Ti2WSi5Ge (C2)

This crystal was derived from Ti2WGe6 (C222; itself made from Ti2WSi6 by substitution) by replacing 83.3% of the Ge by Si in an ordered pattern.

How was it computed?
VASP relaxed the cell in r2SCAN, with PBE PAW potentials (Si, Ti_sv, Ge_d, W_sv), a 500 eV cutoff, Gaussian smearing of 0.1 eV. A copy was also relaxed with PBEsol (VASP) and the machine-learned potential PET-OMAD-S.

Computing times, on virtual CPUs of a shared Intel Xeon server
Method | k-points | One run
r2SCAN (VASP) | 8×8×5 | not given
r2SCAN (GPAW) | 8×8×5 | 3.3 min on 8 CPUs
PBEsol (VASP) | 8×8×5 | not given
LAK (VASP) | 8×8×5 | not given
PET-OMAD-S | n/a | under 1 s on 1 CPU
One run is the wall time to compute the 9-atom cell from scratch, at fixed geometry with those k-points, plus any analysis of its bands, orbitals and charges, which differs between methods.

The density of states is a broadened average over interpolated bands, and can be 20% or more from the value at the Fermi level itself.

Where are the atoms?
The crystal is monoclinic (C2). Its primitive cell in fractional coordinates:
a, b, c = 4.729, 4.729, 6.514 Å; α, β, γ = 89.98°, 89.98°, 120.06°
Ti 0.4977 0.9982 0.665
Ti 0.0018 0.5023 0.335
Si 0.1646 0.8354 0
Si 0.1624 0.3177 0.6628
Si 0.6823 0.8376 0.3372
Si 0.8445 0.6849 0.6676
Si 0.3151 0.1555 0.3324
Ge 0.8323 0.1677 0
W 0.4992 0.5008 0

What is known of its stability?
At 0 K, PET-OMAD-S finds no imaginary vibration in a supercell of 72 atoms. Its r2SCAN energy of mixing from Ti2WGe6 and Ti2WSi6 in the C222 structure is +17 meV/atom.

What does the calculation predict?
Formation energy (eV/atom): r2SCAN gives −0.405, PBEsol gives −0.555, PET-OMAD-S gives −0.538
Volume per atom (Å³): r2SCAN gives 14.01, PBEsol gives 13.86, PET-OMAD-S gives 13.85
Bulk modulus (GPa): PET-OMAD-S gives 159
Density of states within 0.4 eV of E_F (states/eV per atom): r2SCAN gives 0.28, PBEsol gives 0.31

It has no band gap in r2SCAN, and the states at the Fermi level are mainly Ti d and W d.